Monoclinic YSc3Al2N6 from first principles

This crystal was built from YSc3In2N6 (P2/m; itself made from ScN by substitution) by replacing In by Al.

Method
The geometry is from HSE06 (our DFT code, 420 eV cutoff) under symmetry constraints. Values from r2SCAN (our DFT code) and r2SCAN+SOC (our DFT code) follow a separate relaxation.

Computing times, on virtual CPUs of a shared AMD EPYC server
Method | k-points | One run
HSE06 (our DFT code) | 5×8×3 | 61 s on 2 CPUs
HSE06 (VASP) | 3×5×2 | not given
r2SCAN (our DFT code) | 5×8×3 | 34 s on 1 CPU
r2SCAN+SOC (our DFT code) | 5×8×3 | 70 s on 1 CPU
HISS (our DFT code) | 3×4×2 | 38 s on 1 CPU
One run is the wall time to compute the 12-atom cell from scratch, at fixed geometry with those k-points, plus any analysis of its bands, orbitals and charges, which differs between methods. Semilocal runs correct the energies, forces and stresses of HSE06 (VASP) for a coarse k-mesh, and a single run's time leaves them out.

Properties
Band gap (eV): HSE06 gives 1.39, r2SCAN gives 0.74, r2SCAN+SOC gives 0.74
Formation energy (eV/atom): HSE06 gives −1.584, r2SCAN gives −1.687, r2SCAN+SOC gives −1.687
Volume per atom (Å³): HSE06 gives 10.97, r2SCAN gives 11.05, r2SCAN+SOC gives 11.05
Harmonic-mean electron mass (m_e): r2SCAN gives 0.279, r2SCAN+SOC gives 0.279

In HSE06 the gap is direct; the valence edge is mainly N p; the conduction edge is mainly Sc d and Y d. The hybrid HISS in our DFT code disagrees on the band gap, giving 2.00 eV. Local-orbital PBEsol in the program CP2K disagrees on the band gap, giving 0.24 eV.

Stability
At 0 K, PBEsol in our DFT code finds no imaginary vibration at the zone centre, though r2SCAN finds it unstable, with imaginary vibration at the zone centre (down to 86i cm⁻¹).

Structure
data_YSc3Al2N6
_symmetry_space_group_name_H-M 'P2/m'
_symmetry_Int_Tables_number 10
_cell_length_a 5.455
_cell_length_b 3.141
_cell_length_c 7.679
_cell_angle_alpha 90
_cell_angle_beta 90.08
_cell_angle_gamma 90
loop_
_atom_site_label
_atom_site_fract_x
_atom_site_fract_y
_atom_site_fract_z
N1 0.5 0 0
N2 0.3287 0.5 0.3204
N3 0.1679 0 0.682
N4 0 0.5 0
Sc1 0.1683 0 0.1577
Sc2 0 0.5 0.5
Y1 0.5 0 0.5
Al1 0.6685 0.5 0.1629